Relaxed structures: VMo2

In VMo2, every Mo atom was replaced by Nb, Ta or W. Each began in the structure of VMo2, and the atoms and the lattice relaxed within its symmetry.

VMo2 (P-3m1), relaxed in LAK (VASP):
{"group": "P-3m1", "cell": {"a": 4.419, "c": 2.741}, "sites": [["Mo", "2d", "1/3", "2/3", 0.3385], ["V", "1a", 0, 0, 0]]}

VMo2 (P-3m1), relaxed in optB88-vdW (SIESTA):
{"group": "P-3m1", "cell": {"a": 4.377, "c": 2.717}, "sites": [["Mo", "2d", "1/3", "2/3", 0.3365], ["V", "1a", 0, 0, 0]]}

VNb2 (P-3m1), relaxed in PBEsol (our DFT code):
{"group": "P-3m1", "cell": {"a": 4.486, "c": 2.765}, "sites": [["Nb", "2d", "1/3", "2/3", 0.3411], ["V", "1a", 0, 0, 0]]}

VNb2 (P-3m1), relaxed in LAK (VASP):
{"group": "P-3m1", "cell": {"a": 4.604, "c": 2.829}, "sites": [["Nb", "2d", "1/3", "2/3", 0.3421], ["V", "1a", 0, 0, 0]]}

VNb2 (P-3m1), relaxed in optB88-vdW (SIESTA):
{"group": "P-3m1", "cell": {"a": 4.538, "c": 2.795}, "sites": [["Nb", "2d", "1/3", "2/3", 0.3417], ["V", "1a", 0, 0, 0]]}

VTa2 (P-3m1), relaxed in r2SCAN (our DFT code):
{"group": "P-3m1", "cell": {"a": 4.509, "c": 2.827}, "sites": [["Ta", "2d", "1/3", "2/3", 0.3088], ["V", "1a", 0, 0, 0]]}

VTa2 (P-3m1), relaxed in PBEsol (our DFT code):
{"group": "P-3m1", "cell": {"a": 4.48, "c": 2.802}, "sites": [["Ta", "2d", "1/3", "2/3", 0.3118], ["V", "1a", 0, 0, 0]]}

VTa2 (P-3m1), relaxed in LAK (VASP):
{"group": "P-3m1", "cell": {"a": 4.578, "c": 2.885}, "sites": [["Ta", "2d", "1/3", "2/3", 0.3029], ["V", "1a", 0, 0, 0]]}

VTa2 (P-3m1), relaxed in optB88-vdW (SIESTA):
{"group": "P-3m1", "cell": {"a": 4.523, "c": 2.829}, "sites": [["Ta", "2d", "1/3", "2/3", 0.3124], ["V", "1a", 0, 0, 0]]}

VW2 (P-3m1), relaxed in PBEsol (our DFT code):
{"group": "P-3m1", "cell": {"a": 4.362, "c": 2.69}, "sites": [["V", "1a", 0, 0, 0], ["W", "2d", "1/3", "2/3", 0.3321]]}

VW2 (P-3m1), relaxed in LAK (VASP):
{"group": "P-3m1", "cell": {"a": 4.424, "c": 2.759}, "sites": [["V", "1a", 0, 0, 0], ["W", "2d", "1/3", "2/3", 0.333]]}

VW2 (P-3m1), relaxed in optB88-vdW (SIESTA):
{"group": "P-3m1", "cell": {"a": 4.411, "c": 2.723}, "sites": [["V", "1a", 0, 0, 0], ["W", "2d", "1/3", "2/3", 0.3333]]}

VTa2 (P-3m1), held on the lattice of VMo2, relaxed in r2SCAN (our DFT code):
{"group": "P-3m1", "cell": {"a": 4.356, "c": 2.701}, "sites": [["Ta", "2d", "1/3", "2/3", 0.3151], ["V", "1a", 0, 0, 0]]}

VTa2 (P-3m1), held on the lattice of VMo2, relaxed in PBEsol (our DFT code):
{"group": "P-3m1", "cell": {"a": 4.327, "c": 2.683}, "sites": [["Ta", "2d", "1/3", "2/3", 0.3181], ["V", "1a", 0, 0, 0]]}

VTa2 (P-3m1), held on the lattice of VMo2, relaxed in LAK (VASP):
{"group": "P-3m1", "cell": {"a": 4.42, "c": 2.74}, "sites": [["Ta", "2d", "1/3", "2/3", 0.3099], ["V", "1a", 0, 0, 0]]}

VTa2 (P-3m1), held on the lattice of VMo2, relaxed in optB88-vdW (SIESTA):
{"group": "P-3m1", "cell": {"a": 4.377, "c": 2.717}, "sites": [["Ta", "2d", "1/3", "2/3", 0.318], ["V", "1a", 0, 0, 0]]}
